Relaxed structures: La2YAl3O9

Biaxial strain was applied to La2YAl3O9 in the (001) plane. Positive strain is tensile. The atoms and the rest of the lattice relaxed, so that the only stress is the imposed one.

La2YAl3O9 (Cmmm), unstable to distortion according to a learned potential, relaxed in PBEsol (VASP):
{"group": "Cmmm", "cell": {"a": 5.293, "b": 15.863, "c": 3.739}, "sites": [["Al", "2b", 0, 0.5, 0], ["Al", "4i", 0, 0.1653, 0], ["La", "4j", 0, 0.3348, 0.5], ["O", "2c", 0, 0.5, 0.5], ["O", "4e", 0.25, 0.25, 0], ["O", "4j", 0, 0.1628, 0.5], ["O", "8p", 0.2462, 0.0813, 0], ["Y", "2d", 0, 0, 0.5]]}

La2YAl3O9 (Cmmm), +0.8% biaxial strain in the (001) plane, relaxed in PBEsol (VASP):
{"group": "Cmmm", "cell": {"a": 5.335, "b": 15.989, "c": 3.719}, "sites": [["Al", "2b", 0, 0.5, 0], ["Al", "4i", 0, 0.1652, 0], ["La", "4j", 0, 0.3347, 0.5], ["O", "2c", 0, 0.5, 0.5], ["O", "4e", 0.25, 0.25, 0], ["O", "4j", 0, 0.163, 0.5], ["O", "8p", 0.246, 0.0813, 0], ["Y", "2d", 0, 0, 0.5]]}

La2YAl3O9 (Cmmm), +1.6% biaxial strain in the (001) plane, relaxed in PBEsol (VASP):
{"group": "Cmmm", "cell": {"a": 5.378, "b": 16.116, "c": 3.699}, "sites": [["Al", "2b", 0, 0.5, 0], ["Al", "4i", 0, 0.1652, 0], ["La", "4j", 0, 0.3347, 0.5], ["O", "2c", 0, 0.5, 0.5], ["O", "4e", 0.25, 0.25, 0], ["O", "4j", 0, 0.1632, 0.5], ["O", "8p", 0.2459, 0.0812, 0], ["Y", "2d", 0, 0, 0.5]]}

La2YAl3O9 (Cmmm), +2.4% biaxial strain in the (001) plane, relaxed in PBEsol (VASP):
{"group": "Cmmm", "cell": {"a": 5.42, "b": 16.243, "c": 3.681}, "sites": [["Al", "2b", 0, 0.5, 0], ["Al", "4i", 0, 0.1651, 0], ["La", "4j", 0, 0.3346, 0.5], ["O", "2c", 0, 0.5, 0.5], ["O", "4e", 0.25, 0.25, 0], ["O", "4j", 0, 0.1635, 0.5], ["O", "8p", 0.2457, 0.0812, 0], ["Y", "2d", 0, 0, 0.5]]}

La2YAl3O9 (Cmmm), +2.4% biaxial strain in the (001) plane, other dimensions held, relaxed in PBEsol (VASP):
{"group": "Cmmm", "cell": {"a": 5.42, "b": 16.243, "c": 3.739}, "sites": [["Al", "2b", 0, 0.5, 0], ["Al", "4i", 0, 0.1651, 0], ["La", "4j", 0, 0.3348, 0.5], ["O", "2c", 0, 0.5, 0.5], ["O", "4e", 0.25, 0.25, 0], ["O", "4j", 0, 0.163, 0.5], ["O", "8p", 0.2462, 0.0813, 0], ["Y", "2d", 0, 0, 0.5]]}
